Computed properties of CdGa2SiO6 (R3)

CdGa2SiO6 was modelled from CdIn2SiO6 (R-3; itself made from LaAlO3 by substitution) by rearranging the Cd and In atoms into a pattern of space group R3, then replacing In by Ga.

r2SCAN: meta-GGA DFT (VASP), gave the structure
HSE06: hybrid DFT (VASP), at the r2SCAN geometry
PBEsol: plane-wave DFT (VASP), relaxed for itself

Computing times, on virtual CPUs of a shared Intel Xeon server
Method | k-points | One run
r2SCAN (VASP) | 5×5×5 | 5.8 min on 2 CPUs
PBEsol (VASP) | 5×5×5 | 5.6 min on 1 CPU
TPSS (VASP) | 5×5×5 | 7.3 min on 2 CPUs
HSE06 (VASP) | 3×3×3 | 8.6 min on 16 CPUs
One run is the wall time to compute the 20-atom cell from scratch, at fixed geometry with those k-points, plus any analysis of its bands, orbitals and charges, which differs between methods.

{"space_group": "R3 (No. 146, hexagonal axes)", "abc_angstrom": [5.131, 5.131, 26.132], "angles": [90, 90, 120], "sites": [["O", "9b", 0.6344, 0.0485, 0.0407], ["O", "9b", 0.2399, 0.302, 0.2039], ["O", "9b", 0.372, 0.0322, 0.1222], ["O", "9b", 0.0002, 0.2819, 0.2884], ["Si", "3a", 0, 0, 0.7541], ["Si", "3a", 0, 0, 0.2463], ["Cd", "3a", 0, 0, 0.0109], ["Ga", "3a", 0, 0, 0.4956], ["Cd", "3a", 0, 0, 0.8843], ["Ga", "3a", 0, 0, 0.3523], ["Ga", "3a", 0, 0, 0.6454], ["Ga", "3a", 0, 0, 0.1455]]}

Band gap (eV): r2SCAN gives 2.88, HSE06 gives 3.99, PBEsol gives 2.16
Formation energy (eV/atom): r2SCAN gives −2.043, PBEsol gives −1.922
Volume per atom (Å³): r2SCAN gives 9.93, PBEsol gives 9.94
Harmonic-mean electron mass (m_e): r2SCAN gives 0.268, PBEsol gives 0.243
Harmonic-mean hole mass (m_e): r2SCAN gives 2.14, PBEsol gives 2.08

In r2SCAN the gap is indirect; the valence edge is mainly O p; the conduction edge is mainly O s and Ga s.

At 0 K, the machine-learned potential MACE-MPA-0 finds no imaginary vibration at the zone centre.